Relaxed structures: Sn3S4Se2

The S and Se atoms of Sn3S4Se2 were arranged in different patterns on the sites that they share. All patterns used one cell of 9 atoms with 6 of these sites, and the atoms and the lattice relaxed.

Sn3S4Se2 (C2/m), C2/m order with 39% unlike pairs, relaxed in PBE+D3(BJ) (GPAW):
{"group": "C2/m", "cell": {"a": 13.516, "b": 3.723, "c": 8.689, "beta": 103.79}, "sites": [["S", "4i", 0.032, 0.5, 0.3076], ["S", "4i", 0.1932, 0, 0.6362], ["Se", "4i", 0.1461, 0, 0.016], ["Sn", "2b", 0, 0.5, 0], ["Sn", "4i", 0.1686, 0, 0.3346]]}

Sn3S4Se2 (C2/m), C2/m order with 50% unlike pairs, relaxed in PBE+D3(BJ) (GPAW):
{"group": "C2/m", "cell": {"a": 13.378, "b": 3.724, "c": 8.761, "beta": 104.0}, "sites": [["S", "4i", 0.1399, 0.5, 0.0342], ["S", "4i", 0.1977, 0.5, 0.6406], ["Se", "4i", 0.0162, 0, 0.3129], ["Sn", "2a", 0, 0, 0], ["Sn", "4i", 0.1654, 0.5, 0.3355]]}

Sn3S4Se2 (Cm), relaxed in PBE+D3(BJ) (GPAW):
{"group": "Cm", "cell": {"a": 13.404, "b": 3.722, "c": 8.714, "beta": 103.66}, "sites": [["S", "2a", 0.0305, 0.5, 0.307], ["S", "2a", 0.1402, 0, 0.0296], ["S", "2a", 0.3075, 0.5, 0.3655], ["S", "2a", 0.4715, 0, 0.6976], ["Se", "2a", 0.1844, 0, 0.6474], ["Se", "2a", 0.3551, 0.5, 0.9874], ["Sn", "2a", 0.0019, 0.5, 0.0046], ["Sn", "2a", 0.1679, 0, 0.3344], ["Sn", "2a", 0.333, 0.5, 0.6703]]}

Sn3S4Se2 (C2/m), C2/m order with 44% unlike pairs, relaxed in PBE+D3(BJ) (GPAW):
{"group": "C2/m", "cell": {"a": 13.409, "b": 3.723, "c": 8.711, "beta": 103.71}, "sites": [["S", "4i", 0.0277, 0, 0.3027], ["S", "4i", 0.1376, 0.5, 0.0255], ["Se", "4i", 0.1853, 0.5, 0.647], ["Sn", "2a", 0, 0, 0], ["Sn", "4i", 0.1659, 0.5, 0.3299]]}
